Relaxed structures: GeSi3O8

Biaxial strain was applied to GeSi3O8 in the (0001) plane. Positive strain is tensile. The atoms and the rest of the lattice relaxed, so that the only stress is the imposed one.

GeSi3O8 (P3), unstable to distortion according to a learned potential, relaxed in r2SCAN (VASP):
{"group": "P3", "cell": {"a": 5.066, "c": 8.725}, "sites": [["Ge", "1a", 0, 0, 0.9391], ["O", "1a", 0, 0, 0.7424], ["O", "1c", "2/3", "1/3", 0.2515], ["O", "3d", 0.3332, 0.2473, 0.4966], ["O", "3d", 0.3469, 0.0557, 0.0051], ["Si", "1a", 0, 0, 0.5587], ["Si", "1c", "2/3", "1/3", 0.0679], ["Si", "1c", "2/3", "1/3", 0.4353]]}

GeSi3O8 (P3), -0.5% biaxial strain in the (0001) plane, relaxed in r2SCAN (VASP):
{"group": "P3", "cell": {"a": 5.04, "c": 8.736}, "sites": [["Ge", "1a", 0, 0, 0.9388], ["O", "1a", 0, 0, 0.7423], ["O", "1c", "2/3", "1/3", 0.2515], ["O", "3d", 0.3332, 0.2522, 0.4966], ["O", "3d", 0.347, 0.0523, 0.0052], ["Si", "1a", 0, 0, 0.5589], ["Si", "1c", "2/3", "1/3", 0.0681], ["Si", "1c", "2/3", "1/3", 0.4351]]}

GeSi3O8 (P3), -0.5% biaxial strain in the (0001) plane, relaxed in PBE (VASP):
{"group": "P3", "cell": {"a": 5.099, "c": 8.799}, "sites": [["Ge", "1a", 0, 0, 0.9391], ["O", "1a", 0, 0, 0.7423], ["O", "1c", "2/3", "1/3", 0.2515], ["O", "3d", 0.3332, 0.2487, 0.4966], ["O", "3d", 0.3472, 0.0537, 0.0051], ["Si", "1a", 0, 0, 0.5589], ["Si", "1c", "2/3", "1/3", 0.0679], ["Si", "1c", "2/3", "1/3", 0.4353]]}

GeSi3O8 (P3), -1% biaxial strain in the (0001) plane, relaxed in r2SCAN (VASP):
{"group": "P3", "cell": {"a": 5.015, "c": 8.747}, "sites": [["Ge", "1a", 0, 0, 0.9385], ["O", "1a", 0, 0, 0.7422], ["O", "1c", "2/3", "1/3", 0.2515], ["O", "3d", 0.3332, 0.2569, 0.4966], ["O", "3d", 0.3471, 0.0491, 0.0053], ["Si", "1a", 0, 0, 0.5591], ["Si", "1c", "2/3", "1/3", 0.0684], ["Si", "1c", "2/3", "1/3", 0.4349]]}

GeSi3O8 (P3), -1% biaxial strain in the (0001) plane, relaxed in PBE (VASP):
{"group": "P3", "cell": {"a": 5.074, "c": 8.811}, "sites": [["Ge", "1a", 0, 0, 0.9388], ["O", "1a", 0, 0, 0.7423], ["O", "1c", "2/3", "1/3", 0.2515], ["O", "3d", 0.3332, 0.2536, 0.4966], ["O", "3d", 0.3472, 0.0504, 0.0052], ["Si", "1a", 0, 0, 0.559], ["Si", "1c", "2/3", "1/3", 0.0682], ["Si", "1c", "2/3", "1/3", 0.435]]}

GeSi3O8 (P3), -1.5% biaxial strain in the (0001) plane, relaxed in r2SCAN (VASP):
{"group": "P3", "cell": {"a": 4.989, "c": 8.758}, "sites": [["Ge", "1a", 0, 0, 0.9381], ["O", "1a", 0, 0, 0.7421], ["O", "1c", "2/3", "1/3", 0.2516], ["O", "3d", 0.3332, 0.2614, 0.4966], ["O", "3d", 0.3471, 0.0459, 0.0053], ["Si", "1a", 0, 0, 0.5592], ["Si", "1c", "2/3", "1/3", 0.0687], ["Si", "1c", "2/3", "1/3", 0.4347]]}

GeSi3O8 (P3), -1.5% biaxial strain in the (0001) plane, relaxed in PBE (VASP):
{"group": "P3", "cell": {"a": 5.048, "c": 8.822}, "sites": [["Ge", "1a", 0, 0, 0.9384], ["O", "1a", 0, 0, 0.7422], ["O", "1c", "2/3", "1/3", 0.2515], ["O", "3d", 0.3332, 0.2582, 0.4966], ["O", "3d", 0.3473, 0.0472, 0.0052], ["Si", "1a", 0, 0, 0.5592], ["Si", "1c", "2/3", "1/3", 0.0685], ["Si", "1c", "2/3", "1/3", 0.4348]]}

GeSi3O8 (P3), -1.5% biaxial strain in the (0001) plane, other dimensions held, relaxed in r2SCAN (VASP):
{"group": "P3", "cell": {"a": 4.989, "c": 8.725}, "sites": [["Ge", "1a", 0, 0, 0.9386], ["O", "1a", 0, 0, 0.7422], ["O", "1c", "2/3", "1/3", 0.2515], ["O", "3d", 0.3332, 0.2621, 0.4966], ["O", "3d", 0.3473, 0.0452, 0.0052], ["Si", "1a", 0, 0, 0.559], ["Si", "1c", "2/3", "1/3", 0.0683], ["Si", "1c", "2/3", "1/3", 0.435]]}

GeSi3O8 (P3), -1.5% biaxial strain in the (0001) plane, other dimensions held, relaxed in PBE (VASP):
{"group": "P3", "cell": {"a": 5.048, "c": 8.788}, "sites": [["Ge", "1a", 0, 0, 0.939], ["O", "1a", 0, 0, 0.7423], ["O", "1c", "2/3", "1/3", 0.2515], ["O", "3d", 0.3332, 0.259, 0.4966], ["O", "3d", 0.3474, 0.0465, 0.0051], ["Si", "1a", 0, 0, 0.5589], ["Si", "1c", "2/3", "1/3", 0.068], ["Si", "1c", "2/3", "1/3", 0.4352]]}
